Relaxed structures: PdSeS

Biaxial strain was applied to PdSeS in the (010) plane. Positive strain is tensile. Indices refer to the conventional cell of the ordered crystal (Pca21). The atoms and the rest of the lattice relaxed, so that the only stress is the imposed one.

PdSeS (Pca21), relaxed in rev-vdW-DF2 (VASP):
{"group": "Pca2_1", "cell": {"a": 5.681, "b": 7.392, "c": 5.773}, "sites": [["Pd", "4a", 0.0061, 0.7351, 0.0035], ["S", "4a", 0.1121, 0.6514, 0.3835], ["Se", "4a", 0.1059, 0.1632, 0.1129]]}

PdSeS (Pca21), -1.5% biaxial strain in the (010) plane, relaxed in rev-vdW-DF2 (VASP):
{"group": "Pca2_1", "cell": {"a": 5.599, "b": 7.677, "c": 5.686}, "sites": [["Pd", "4a", 0.0056, 0.7332, 0.0035], ["S", "4a", 0.1103, 0.6491, 0.3846], ["Se", "4a", 0.1034, 0.1641, 0.1119]]}

PdSeS (Pca21), +1.5% biaxial strain in the (010) plane, relaxed in rev-vdW-DF2 (VASP):
{"group": "Pca2_1", "cell": {"a": 5.77, "b": 7.102, "c": 5.859}, "sites": [["Pd", "4a", 0.0067, 0.7375, 0.0036], ["S", "4a", 0.1131, 0.6531, 0.3834], ["Se", "4a", 0.1075, 0.1611, 0.113]]}

PdSeS (Pca21), +3% biaxial strain in the (010) plane, relaxed in rev-vdW-DF2 (VASP):
{"group": "Pca2_1", "cell": {"a": 5.855, "b": 6.726, "c": 5.946}, "sites": [["Pd", "4a", 0.0069, 0.7394, 0.0033], ["S", "4a", 0.112, 0.651, 0.3853], ["Se", "4a", 0.1073, 0.156, 0.1114]]}

PdSeS (Pca21), +3% biaxial strain in the (010) plane, other dimensions held, relaxed in rev-vdW-DF2 (VASP):
{"group": "Pca2_1", "cell": {"a": 5.855, "b": 7.387, "c": 5.946}, "sites": [["Pd", "4a", 0.0074, 0.7392, 0.0037], ["S", "4a", 0.1157, 0.6613, 0.3815], ["Se", "4a", 0.1098, 0.1687, 0.1149]]}
